Relaxed structures: Ba3SrNi4O8

A uniaxial stress strained Ba3SrNi4O8 along [001]. Positive strain is tensile. Indices refer to the conventional cell of the ordered crystal (Imm2). The atoms and the rest of the lattice relaxed, so that the only stress is the imposed one.

Ba3SrNi4O8 (Imm2), relaxed in r2SCAN (VASP):
{"group": "Imm2", "cell": {"a": 5.67, "b": 9.48, "c": 9.093}, "sites": [["Ba", "2b", 0, 0.5, 0.6559], ["Ba", "4d", 0, 0.2499, 0.3449], ["Ni", "4d", 0, 0.1243, 0.9939], ["Ni", "4d", 0, 0.3743, 0.0062], ["O", "4c", 0.219, 0, 0.9083], ["O", "4c", 0.2235, 0.5, 0.9292], ["O", "8e", 0.222, 0.2467, 0.0816], ["Sr", "2a", 0, 0, 0.6528]]}

Ba3SrNi4O8 (Imm2), relaxed in PBEsol (GPAW):
{"group": "Imm2", "cell": {"a": 5.606, "b": 9.454, "c": 9.072}, "sites": [["Ba", "2b", 0, 0.5, 0.6562], ["Ba", "4d", 0, 0.2499, 0.3445], ["Ni", "4d", 0, 0.1243, 0.9933], ["Ni", "4d", 0, 0.3743, 0.0069], ["O", "4c", 0.2201, 0, 0.9072], ["O", "4c", 0.2249, 0.5, 0.9294], ["O", "8e", 0.223, 0.2464, 0.0819], ["Sr", "2a", 0, 0, 0.6534]]}

Ba3SrNi4O8 (Imm2), -1% uniaxial strain along [001], relaxed in r2SCAN (VASP):
{"group": "Imm2", "cell": {"a": 5.692, "b": 9.509, "c": 9.002}, "sites": [["Ba", "2a", 0, 0, 0.3442], ["Ba", "4d", 0, 0.2504, 0.655], ["Ni", "4d", 0, 0.1257, 0.9939], ["Ni", "4d", 0, 0.3757, 0.0061], ["O", "4c", 0.2183, 0.5, 0.0917], ["O", "4c", 0.2228, 0, 0.0709], ["O", "8e", 0.2212, 0.2532, 0.9185], ["Sr", "2b", 0, 0.5, 0.3467]]}

Ba3SrNi4O8 (Imm2), -1% uniaxial strain along [001], relaxed in PBEsol (GPAW):
{"group": "Imm2", "cell": {"a": 5.629, "b": 9.482, "c": 8.981}, "sites": [["Ba", "2b", 0, 0.5, 0.6563], ["Ba", "4d", 0, 0.2497, 0.3447], ["Ni", "4d", 0, 0.1243, 0.9932], ["Ni", "4d", 0, 0.3742, 0.0068], ["O", "4c", 0.2195, 0, 0.9071], ["O", "4c", 0.2243, 0.5, 0.9296], ["O", "8e", 0.2222, 0.2464, 0.0818], ["Sr", "2a", 0, 0, 0.6539]]}

Ba3SrNi4O8 (Imm2), -0.5% uniaxial strain along [001], relaxed in r2SCAN (VASP):
{"group": "Imm2", "cell": {"a": 5.681, "b": 9.494, "c": 9.047}, "sites": [["Ba", "2b", 0, 0.5, 0.6559], ["Ba", "4d", 0, 0.2497, 0.345], ["Ni", "4d", 0, 0.1244, 0.9939], ["Ni", "4d", 0, 0.3743, 0.0062], ["O", "4c", 0.2187, 0, 0.9083], ["O", "4c", 0.2232, 0.5, 0.9291], ["O", "8e", 0.2216, 0.2468, 0.0816], ["Sr", "2a", 0, 0, 0.6531]]}

Ba3SrNi4O8 (Imm2), -0.5% uniaxial strain along [001], relaxed in PBEsol (GPAW):
{"group": "Imm2", "cell": {"a": 5.617, "b": 9.468, "c": 9.026}, "sites": [["Ba", "2b", 0, 0.5, 0.6563], ["Ba", "4d", 0, 0.2499, 0.3446], ["Ni", "4d", 0, 0.1243, 0.9933], ["Ni", "4d", 0, 0.3742, 0.0068], ["O", "4c", 0.2198, 0, 0.9072], ["O", "4c", 0.2246, 0.5, 0.9296], ["O", "8e", 0.2226, 0.2463, 0.0818], ["Sr", "2a", 0, 0, 0.6536]]}

Ba3SrNi4O8 (Imm2), +0.5% uniaxial strain along [001], relaxed in r2SCAN (VASP):
{"group": "Imm2", "cell": {"a": 5.661, "b": 9.465, "c": 9.138}, "sites": [["Ba", "2b", 0, 0.5, 0.6559], ["Ba", "4d", 0, 0.25, 0.3449], ["Ni", "4d", 0, 0.1244, 0.9939], ["Ni", "4d", 0, 0.3743, 0.0063], ["O", "4c", 0.2193, 0, 0.9083], ["O", "4c", 0.2238, 0.5, 0.9291], ["O", "8e", 0.2223, 0.2467, 0.0817], ["Sr", "2a", 0, 0, 0.6526]]}

Ba3SrNi4O8 (Imm2), +0.5% uniaxial strain along [001], relaxed in PBEsol (GPAW):
{"group": "Imm2", "cell": {"a": 5.595, "b": 9.441, "c": 9.117}, "sites": [["Ba", "2a", 0, 0, 0.3438], ["Ba", "4d", 0, 0.2498, 0.6555], ["Ni", "4d", 0, 0.1258, 0.9931], ["Ni", "4d", 0, 0.3757, 0.0066], ["O", "4c", 0.2204, 0.5, 0.0927], ["O", "4c", 0.2252, 0, 0.0705], ["O", "8e", 0.2233, 0.2536, 0.9181], ["Sr", "2b", 0, 0.5, 0.347]]}

Ba3SrNi4O8 (Imm2), +1% uniaxial strain along [001], relaxed in r2SCAN (VASP):
{"group": "Imm2", "cell": {"a": 5.651, "b": 9.45, "c": 9.184}, "sites": [["Ba", "2b", 0, 0.5, 0.6558], ["Ba", "4d", 0, 0.25, 0.3449], ["Ni", "4d", 0, 0.1244, 0.9939], ["Ni", "4d", 0, 0.3743, 0.0064], ["O", "4c", 0.2196, 0, 0.9083], ["O", "4c", 0.224, 0.5, 0.929], ["O", "8e", 0.2226, 0.2467, 0.0817], ["Sr", "2a", 0, 0, 0.6523]]}

Ba3SrNi4O8 (Imm2), +1% uniaxial strain along [001], relaxed in PBEsol (GPAW):
{"group": "Imm2", "cell": {"a": 5.585, "b": 9.431, "c": 9.163}, "sites": [["Ba", "2a", 0, 0, 0.3439], ["Ba", "4d", 0, 0.2498, 0.6555], ["Ni", "4d", 0, 0.1257, 0.993], ["Ni", "4d", 0, 0.3757, 0.0066], ["O", "4c", 0.2207, 0.5, 0.0926], ["O", "4c", 0.2256, 0, 0.0705], ["O", "8e", 0.2237, 0.2536, 0.9181], ["Sr", "2b", 0, 0.5, 0.3473]]}

Ba3SrNi4O8 (Imm2), +1% uniaxial strain along [001], other dimensions held, relaxed in r2SCAN (VASP):
{"group": "Imm2", "cell": {"a": 5.67, "b": 9.479, "c": 9.184}, "sites": [["Ba", "2a", 0, 0, 0.3443], ["Ba", "4d", 0, 0.2498, 0.6551], ["Ni", "4d", 0, 0.1257, 0.9936], ["Ni", "4d", 0, 0.3757, 0.0062], ["O", "4c", 0.219, 0.5, 0.0913], ["O", "4c", 0.2235, 0, 0.0703], ["O", "8e", 0.222, 0.2534, 0.9188], ["Sr", "2b", 0, 0.5, 0.3476]]}

Ba3SrNi4O8 (Imm2), +1% uniaxial strain along [001], other dimensions held, relaxed in PBEsol (GPAW):
{"group": "Imm2", "cell": {"a": 5.607, "b": 9.457, "c": 9.163}, "sites": [["Ba", "2a", 0, 0, 0.344], ["Ba", "4d", 0, 0.2497, 0.6555], ["Ni", "4d", 0, 0.1258, 0.993], ["Ni", "4d", 0, 0.3757, 0.0066], ["O", "4c", 0.2201, 0.5, 0.0923], ["O", "4c", 0.2249, 0, 0.07], ["O", "8e", 0.223, 0.2537, 0.9185], ["Sr", "2b", 0, 0.5, 0.3472]]}
